Relaxed structures: RuCoNiCu

Films of RuCoNiCu with (100) faces were cut to different thicknesses. Each has the bulk's composition, and bare surfaces. The in-plane lattice was held at the bulk's, and all atoms relaxed.

The (100) surface of RuCoNiCu (I-4m2), 3.6 Å film, relaxed in PBEsol (GPAW):
8
Lattice="7.1339 0 0 0 3.5601 0 0 0 14.7775" pbc="T T F"
Cu 3.095 1.78 5.858
Ni 5.98 0 6.512
Ru 1.467 0 6.928
Co 3.725 0 7.356
Co 0.159 1.78 7.422
Ru 5.034 1.78 7.85
Ni 2.413 1.78 8.266
Cu 6.662 0 8.92

The (100) surface of RuCoNiCu (I-4m2), 5.3 Å film, relaxed in PBEsol (GPAW):
12
Lattice="7.1339 0 0 0 3.5601 0 0 0 16.5549" pbc="T T F"
Ru 1.714 0 6.521
Cu 3.563 1.78 6.46
Ni 5.373 0 6.572
Co 0.06 1.78 6.643
Cu 0.001 0 8.277
Co 3.53 0 8.277
Ni 1.825 1.78 8.277
Ru 5.326 1.78 8.277
Co 0.06 1.78 9.912
Ru 1.714 0 10.034
Ni 5.373 0 9.983
Cu 3.563 1.78 10.095

The (100) surface of RuCoNiCu (I-4m2), 7.1 Å film, relaxed in PBEsol (GPAW):
16
Lattice="7.1339 0 0 0 3.5601 0 0 0 18.3324" pbc="T T F"
Cu 3.537 1.78 6.395
Ni 5.451 0 6.508
Ru 1.69 0 6.591
Co 0.075 1.78 6.681
Co 3.55 0 8.159
Ru 5.327 1.78 8.15
Ni 1.776 1.78 8.33
Cu 7.129 0 8.385
Cu 3.562 1.78 9.947
Ni 5.342 0 10.002
Ru 1.76 0 10.182
Co 7.117 1.78 10.173
Co 3.642 0 11.651
Ru 5.257 1.78 11.742
Ni 1.884 1.78 11.824
Cu 7.104 0 11.938
